Relaxed structures: MnGa2

In MnGa2, every Ga atom was replaced by Al, In or Sn. Each began in the structure of MnGa2, and the atoms and the lattice relaxed within its symmetry.

MnGa2 (P4/mmm), spin-polarized, relaxed in HSE06 (our DFT code) (doubtful):
{"group": "P4/mmm", "cell": {"a": 4.446, "c": 2.798}, "sites": [["Ga", "2e", 0, 0.5, 0.5], ["Mn", "1a", 0, 0, 0]]}

MnGa2 (P4/mmm), spin-polarized, relaxed in LDA (CP2K):
{"group": "P4/mmm", "cell": {"a": 4.162, "c": 2.589}, "sites": [["Ga", "2e", 0, 0.5, 0.5], ["Mn", "1a", 0, 0, 0]]}

MnAl2 (P4/mmm), spin-polarized, relaxed in HSE06 (our DFT code) (doubtful):
{"group": "P4/mmm", "cell": {"a": 4.408, "c": 2.757}, "sites": [["Al", "2e", 0, 0.5, 0.5], ["Mn", "1a", 0, 0, 0]]}

MnAl2 (P4/mmm), spin-polarized, relaxed in LDA (CP2K):
{"group": "P4/mmm", "cell": {"a": 4.153, "c": 2.616}, "sites": [["Al", "2e", 0, 0.5, 0.5], ["Mn", "1a", 0, 0, 0]]}

MnIn2 (P4/mmm), spin-polarized, unstable to distortion according to a learned potential, relaxed in HSE06 (our DFT code):
{"group": "P4/mmm", "cell": {"a": 4.837, "c": 3.087}, "sites": [["In", "2e", 0, 0.5, 0.5], ["Mn", "1a", 0, 0, 0]]}

MnIn2 (P4/mmm), spin-polarized, unstable to distortion according to a learned potential, relaxed in LDA (CP2K):
{"group": "P4/mmm", "cell": {"a": 4.572, "c": 2.854}, "sites": [["In", "2e", 0, 0.5, 0.5], ["Mn", "1a", 0, 0, 0]]}

MnSn2 (P4/mmm), spin-polarized, not the ground state, unstable to distortion according to a learned potential, relaxed in r2SCAN (our DFT code):
{"group": "P4/mmm", "cell": {"a": 4.733, "c": 3.212}, "sites": [["Mn", "1a", 0, 0, 0], ["Sn", "2e", 0, 0.5, 0.5]]}

MnSn2 (P4/mmm), spin-polarized, not the ground state, unstable to distortion according to a learned potential, relaxed in HSE06 (our DFT code):
{"group": "P4/mmm", "cell": {"a": 4.864, "c": 3.194}, "sites": [["Mn", "1a", 0, 0, 0], ["Sn", "2e", 0, 0.5, 0.5]]}

MnSn2 (P4/mmm), spin-polarized, not the ground state, unstable to distortion according to a learned potential, relaxed in LDA (CP2K):
{"group": "P4/mmm", "cell": {"a": 4.597, "c": 2.995}, "sites": [["Mn", "1a", 0, 0, 0], ["Sn", "2e", 0, 0.5, 0.5]]}

MnAl2 (P4/mmm), held on the lattice of MnGa2, spin-polarized, relaxed in HSE06 (our DFT code) (doubtful):
{"group": "P4/mmm", "cell": {"a": 4.445, "c": 2.798}, "sites": [["Al", "2e", 0, 0.5, 0.5], ["Mn", "1a", 0, 0, 0]]}

MnAl2 (P4/mmm), held on the lattice of MnGa2, spin-polarized, relaxed in LDA (CP2K):
{"group": "P4/mmm", "cell": {"a": 4.162, "c": 2.589}, "sites": [["Al", "2e", 0, 0.5, 0.5], ["Mn", "1a", 0, 0, 0]]}
